Trigonal VMo2SiC4 from first principles

VMo2SiC4 was built from TiMo2SiC4 (P3m1; itself made from SiC by substitution) by replacing Ti by V.

Method
r2SCAN: meta-GGA DFT (our DFT code), gave the structure
PBEsol: plane-wave DFT (our DFT code), relaxed for itself

Computing times, on virtual CPUs of a shared AMD EPYC server
Method | k-points | One run
r2SCAN (our DFT code) | 13×13×4 | 59 s on 1 CPU
PBEsol (our DFT code) | 13×13×4 | 37 s on 1 CPU
r2SCAN+SOC (our DFT code) | 13×13×4 | 2.4 min on 1 CPU
HSE06 (our DFT code) | 11×11×3 | 47 s on 4 CPUs
One run is the wall time to compute the 8-atom cell from scratch, at fixed geometry with those k-points, plus any analysis of its bands, orbitals and charges, which differs between methods.

The formation energy's elemental references include diamond-cubic C. The resistivity is only the part that phonons cause in a perfect, ordered crystal, by the Boltzmann equation with harmonic phonons and no thermal expansion. In tests, half of 74 compounds measured 1.1 to 2 times r2SCAN's value, or 1.2 to 2.1 times PBEsol's, in part from their defects. A quarter measured more, carbides often several times as much, and a few about a third less than was computed. The mean over directions is the inverse of the mean conductivity, and is near a polycrystal's value.

Structure
The crystal is trigonal (P3m1). Its primitive cell in POSCAR format:
VMo2SiC4
1.0
3.3109 0 0
-1.6554 2.8673 0
0 0 9.9837
C Si V Mo
4 1 1 2
Direct
0 0 0.7494
0.6667 0.3333 0.2185
0.3333 0.6667 0.5019
0.3333 0.6667 0.9948
0.3333 0.6667 0.6963
0 0 0.9508
0.6667 0.3333 0.4268
0.3333 0.6667 0.2133

Stability
At 0 K, r2SCAN finds no imaginary vibration in a supercell of 400 atoms, though the machine-learned potential SevenNet-l3i5 finds it unstable against strain. In r2SCAN it is unstable against its elements.

Properties
Method | Formation energy (eV/atom) | Volume per atom (Å³) | Resistivity from phonons at 300 K (mean over directions), in μΩ cm | Bulk modulus (GPa)
r2SCAN | 0.184 | 11.85 | 65.9 | n/a
PBEsol | 0.281 | 11.65 | 86.2 | 212

It has no band gap in r2SCAN, and the states at the Fermi level are mainly V d and Mo d. It has none in HSE06 either. MN15-L in the program VASP has no result, as it failed a test of convergence.